Relaxed structures: Sr2RuH6

Films of Sr2RuH6 with (110) faces were cut to different thicknesses. Each has the bulk's composition, and bare surfaces. The in-plane lattice was held at the bulk's, and all atoms relaxed.

Sr2RuH6 (Fm-3m), relaxed in LDA (SIESTA):
{"group": "Fm-3m", "cell": {"a": 7.461}, "sites": [["H", "24e", 0, 0, 0.2297], ["Ru", "4a", 0, 0, 0], ["Sr", "8c", 0.25, 0.25, 0.25]]}

The (110) surface of Sr2RuH6 (Fm-3m), 5.3 Å film, relaxed in HSE06 (our DFT code):
18
Lattice="5.3596 0 0 0 7.5796 0 0 0 18.085" pbc="T T F"
H 1.505 3.79 6.699
H 3.855 3.79 6.699
Sr 0 2.057 7.776
H 2.68 2.075 7.844
Sr 0 5.523 7.776
H 2.68 5.505 7.844
Ru 2.68 3.79 7.941
H 1.244 0 8.934
H 4.116 0 8.934
H 1.436 3.79 9.151
H 3.924 3.79 9.151
Ru 0 0 10.144
H 0 1.715 10.241
H 0 5.865 10.241
Sr 2.68 1.733 10.309
Sr 2.68 5.847 10.309
H 1.175 0 11.386
H 4.185 0 11.386

The (110) surface of Sr2RuH6 (Fm-3m), 5.3 Å film, relaxed in PBEsol (our DFT code):
18
Lattice="5.3174 0 0 0 7.5199 0 0 0 18.085" pbc="T T F"
H 1.506 3.76 6.698
H 3.811 3.76 6.698
Sr 0 2.033 7.779
H 2.659 2.049 7.844
Sr 0 5.487 7.779
H 2.659 5.471 7.844
Ru 2.659 3.76 7.949
H 1.254 0 8.936
H 4.064 0 8.936
H 1.405 3.76 9.149
H 3.913 3.76 9.149
Ru 0 0 10.136
H 0 1.711 10.241
H 0 5.808 10.241
Sr 2.659 1.727 10.306
Sr 2.659 5.793 10.306
H 1.152 0 11.387
H 4.165 0 11.387

The (110) surface of Sr2RuH6 (Fm-3m), 5.3 Å film, relaxed in r2SCAN (our DFT code):
18
Lattice="5.3679 0 0 0 7.5914 0 0 0 18.085" pbc="T T F"
H 1.51 3.796 6.691
H 3.858 3.796 6.691
Sr 0 2.056 7.77
H 2.684 2.08 7.841
Sr 0 5.535 7.77
H 2.684 5.511 7.841
Ru 2.684 3.796 7.933
H 1.245 0 8.942
H 4.123 0 8.942
H 1.439 3.796 9.143
H 3.929 3.796 9.143
Ru 0 0 10.152
H 0 1.716 10.244
H 0 5.876 10.244
Sr 2.684 1.739 10.315
Sr 2.684 5.852 10.315
H 1.174 0 11.394
H 4.194 0 11.394

The (110) surface of Sr2RuH6 (Fm-3m), 5.3 Å film, relaxed in LDA (SIESTA):
18
Lattice="5.2761 0 0 0 7.4615 0 0 0 18.085" pbc="T T F"
H 1.503 3.731 6.692
H 3.773 3.731 6.692
Sr 0 2.015 7.787
H 2.638 2.02 7.837
Sr 0 5.447 7.787
H 2.638 5.442 7.837
Ru 2.638 3.731 7.958
H 1.256 0 8.928
H 4.02 0 8.928
H 1.382 3.731 9.157
H 3.894 3.731 9.157
Ru 0 0 10.127
H 0 1.711 10.248
H 0 5.751 10.248
Sr 2.638 1.716 10.298
Sr 2.638 5.745 10.298
H 1.135 0 11.393
H 4.141 0 11.393

The (110) surface of Sr2RuH6 (Fm-3m), 8.0 Å film, relaxed in HSE06 (our DFT code):
27
Lattice="5.3596 0 0 0 7.5796 0 0 0 20.7454" pbc="T T F"
H 1.47 3.79 6.605
H 3.89 3.79 6.605
Sr 0 2.06 7.778
H 2.68 2.063 7.761
Ru 2.68 3.79 7.818
Sr 0 5.52 7.778
H 2.68 5.516 7.761
H 1.424 3.79 9.01
H 3.935 3.79 9.01
H 1.185 0 9.126
H 4.174 0 9.126
Ru 0 0 10.373
H 0 1.714 10.373
Sr 2.68 1.892 10.373
Sr 2.68 5.688 10.373
H 0 5.866 10.373
H 1.185 0 11.619
H 4.174 0 11.619
H 1.424 3.79 11.735
H 3.935 3.79 11.735
Ru 2.68 3.79 12.927
Sr 0 2.06 12.968
H 2.68 2.063 12.985
Sr 0 5.52 12.968
H 2.68 5.516 12.985
H 1.47 3.79 14.141
H 3.89 3.79 14.141

The (110) surface of Sr2RuH6 (Fm-3m), 8.0 Å film, relaxed in PBEsol (our DFT code):
27
Lattice="5.3174 0 0 0 7.5199 0 0 0 20.7454" pbc="T T F"
H 1.469 3.76 6.611
H 3.848 3.76 6.611
Sr 0 2.035 7.789
H 2.659 2.038 7.767
Ru 2.659 3.76 7.834
Sr 0 5.484 7.789
H 2.659 5.481 7.767
H 1.404 3.76 9.027
H 3.913 3.76 9.027
H 1.186 0 9.13
H 4.131 0 9.13
Ru 0 0 10.373
H 0 1.713 10.373
Sr 2.659 1.876 10.373
Sr 2.659 5.643 10.373
H 0 5.807 10.373
H 1.186 0 11.615
H 4.131 0 11.615
H 1.404 3.76 11.718
H 3.913 3.76 11.718
Ru 2.659 3.76 12.912
Sr 0 2.035 12.956
H 2.659 2.038 12.978
Sr 0 5.484 12.956
H 2.659 5.481 12.978
H 1.469 3.76 14.135
H 3.848 3.76 14.135

The (110) surface of Sr2RuH6 (Fm-3m), 8.0 Å film, relaxed in r2SCAN (our DFT code):
27
Lattice="5.3679 0 0 0 7.5914 0 0 0 20.7454" pbc="T T F"
H 1.476 3.796 6.595
H 3.892 3.796 6.595
Sr 0 2.058 7.77
H 2.684 2.069 7.755
Ru 2.684 3.796 7.808
Sr 0 5.533 7.77
H 2.684 5.523 7.755
H 1.43 3.796 9.003
H 3.938 3.796 9.003
H 1.187 0 9.128
H 4.181 0 9.128
Ru 0 0 10.373
H 0 1.714 10.373
Sr 2.684 1.895 10.373
Sr 2.684 5.696 10.373
H 0 5.878 10.373
H 1.187 0 11.618
H 4.181 0 11.618
H 1.43 3.796 11.743
H 3.938 3.796 11.743
Ru 2.684 3.796 12.937
Sr 0 2.058 12.975
H 2.684 2.069 12.99
Sr 0 5.533 12.975
H 2.684 5.523 12.99
H 1.476 3.796 14.151
H 3.892 3.796 14.151

The (110) surface of Sr2RuH6 (Fm-3m), 8.0 Å film, relaxed in LDA (SIESTA):
27
Lattice="5.2761 0 0 0 7.4615 0 0 0 20.7454" pbc="T T F"
H 1.465 3.731 6.618
H 3.811 3.731 6.618
Sr 0 2.015 7.813
H 2.638 2.009 7.769
Sr 0 5.447 7.813
H 2.638 5.452 7.769
Ru 2.638 3.731 7.855
H 1.187 0 9.132
H 4.089 0 9.132
H 1.385 3.731 9.05
H 3.891 3.731 9.05
Ru 0 0 10.373
H 0 1.712 10.373
Sr 2.638 1.859 10.373
Sr 2.638 5.602 10.373
H 0 5.75 10.373
H 1.187 0 11.614
H 4.089 0 11.614
H 1.385 3.731 11.695
H 3.891 3.731 11.695
Sr 0 2.015 12.933
Ru 2.638 3.731 12.89
Sr 0 5.447 12.933
H 2.638 2.009 12.976
H 2.638 5.452 12.976
H 1.465 3.731 14.128
H 3.811 3.731 14.128

The (110) surface of Sr2RuH6 (Fm-3m), 10.6 Å film, relaxed in HSE06 (our DFT code):
36
Lattice="5.3596 0 0 0 7.5796 0 0 0 23.4058" pbc="T T F"
H 1.479 3.79 6.623
H 3.881 3.79 6.623
Sr 0 2.057 7.764
H 2.68 2.067 7.784
Ru 2.68 3.79 7.844
Sr 0 5.523 7.764
H 2.68 5.513 7.784
H 1.424 3.79 9.037
H 3.936 3.79 9.037
H 1.204 0 9.052
H 4.156 0 9.052
Ru 0 0 10.28
H 0 1.714 10.311
H 0 5.865 10.311
Sr 2.68 1.892 10.377
Sr 2.68 5.688 10.377
H 1.197 0 11.508
H 4.163 0 11.508
H 1.483 3.79 11.898
H 3.876 3.79 11.898
Sr 0 1.898 13.029
Sr 0 5.682 13.029
H 2.68 2.075 13.095
Ru 2.68 3.79 13.126
H 2.68 5.504 13.095
H 1.256 0 14.369
H 4.104 0 14.369
H 1.476 3.79 14.354
H 3.884 3.79 14.354
Ru 0 0 15.562
H 0 1.723 15.622
Sr 2.68 1.733 15.642
Sr 2.68 5.847 15.642
H 0 5.856 15.622
H 1.201 0 16.783
H 4.159 0 16.783

The (110) surface of Sr2RuH6 (Fm-3m), 10.6 Å film, relaxed in PBEsol (our DFT code):
36
Lattice="5.3174 0 0 0 7.5199 0 0 0 23.4058" pbc="T T F"
H 1.478 3.76 6.642
H 3.839 3.76 6.642
Sr 0 2.032 7.788
H 2.659 2.041 7.804
Sr 0 5.487 7.788
H 2.659 5.479 7.804
Ru 2.659 3.76 7.872
H 1.21 0 9.07
H 4.108 0 9.07
H 1.402 3.76 9.064
H 3.916 3.76 9.064
Ru 0 0 10.289
H 0 1.713 10.321
H 0 5.807 10.321
Sr 2.659 1.877 10.388
Sr 2.659 5.643 10.388
H 1.191 0 11.52
H 4.127 0 11.52
H 1.468 3.76 11.886
H 3.849 3.76 11.886
Sr 0 1.883 13.018
Sr 0 5.637 13.018
H 2.659 2.047 13.085
Ru 2.659 3.76 13.116
H 2.659 5.473 13.085
H 1.257 0 14.342
H 4.06 0 14.342
H 1.449 3.76 14.336
H 3.868 3.76 14.336
Ru 0 0 15.534
H 0 1.719 15.602
Sr 2.659 1.728 15.618
H 0 5.801 15.602
Sr 2.659 5.792 15.618
H 1.18 0 16.764
H 4.137 0 16.764

The (110) surface of Sr2RuH6 (Fm-3m), 10.6 Å film, relaxed in r2SCAN (our DFT code):
36
Lattice="5.3679 0 0 0 7.5914 0 0 0 23.4058" pbc="T T F"
H 1.484 3.796 6.611
H 3.884 3.796 6.611
Sr 0 2.056 7.755
H 2.684 2.072 7.776
Ru 2.684 3.796 7.832
Sr 0 5.535 7.755
H 2.684 5.519 7.776
H 1.43 3.796 9.027
H 3.938 3.796 9.027
H 1.206 0 9.054
H 4.162 0 9.054
Ru 0 0 10.28
H 0 1.715 10.309
H 0 5.877 10.309
Sr 2.684 1.896 10.376
Sr 2.684 5.696 10.376
H 1.196 0 11.509
H 4.171 0 11.509
H 1.487 3.796 11.897
H 3.88 3.796 11.897
Sr 0 1.9 13.03
Sr 0 5.691 13.03
H 2.684 2.081 13.096
Ru 2.684 3.796 13.126
H 2.684 5.51 13.096
H 1.254 0 14.378
H 4.114 0 14.378
H 1.478 3.796 14.352
H 3.89 3.796 14.352
Ru 0 0 15.574
H 0 1.724 15.63
H 0 5.868 15.63
Sr 2.684 1.74 15.651
Sr 2.684 5.852 15.651
H 1.2 0 16.795
H 4.168 0 16.795

The (110) surface of Sr2RuH6 (Fm-3m), 10.6 Å film, relaxed in LDA (SIESTA):
36
Lattice="5.2761 0 0 0 7.4615 0 0 0 23.4058" pbc="T T F"
H 1.474 3.731 6.657
H 3.802 3.731 6.657
Sr 0 2.013 7.819
H 2.638 2.012 7.815
Sr 0 5.449 7.819
H 2.638 5.45 7.815
Ru 2.638 3.731 7.901
H 1.211 0 9.085
H 4.065 0 9.085
H 1.382 3.731 9.095
H 3.895 3.731 9.095
Ru 0 0 10.304
H 0 1.712 10.335
H 0 5.749 10.335
Sr 2.638 1.861 10.4
Sr 2.638 5.6 10.4
H 1.189 0 11.535
H 4.087 0 11.535
H 1.449 3.731 11.871
H 3.827 3.731 11.871
Sr 0 1.869 13.006
Sr 0 5.592 13.006
H 2.638 2.019 13.071
Ru 2.638 3.731 13.102
H 2.638 5.443 13.071
H 1.256 0 14.311
H 4.02 0 14.311
H 1.427 3.731 14.321
H 3.849 3.731 14.321
Ru 0 0 15.505
H 0 1.719 15.591
Sr 2.638 1.718 15.587
H 0 5.743 15.591
Sr 2.638 5.744 15.587
H 1.164 0 16.749
H 4.113 0 16.749
